Relaxed structures: AlBNAs

In AlBNAs, a fraction x of the As atoms was replaced by P. Every composition used one cell of 16 atoms with 4 of these sites, and the atoms and the lattice relaxed.

Al2B2N2AsP (Pmm2), relaxed in PBE+D3(BJ) (Quantum ESPRESSO):
{"group": "Pmm2", "cell": {"a": 3.204, "b": 6.524, "c": 5.554}, "sites": [["Al", "1a", 0, 0, 0.9991], ["Al", "1c", 0.5, 0, 0.4995], ["As", "1b", 0, 0.5, 0.3329], ["B", "1b", 0, 0.5, 0.99], ["B", "1d", 0.5, 0.5, 0.5115], ["N", "1a", 0, 0, 0.666], ["N", "1c", 0.5, 0, 0.1662], ["P", "1d", 0.5, 0.5, 0.8349]]}
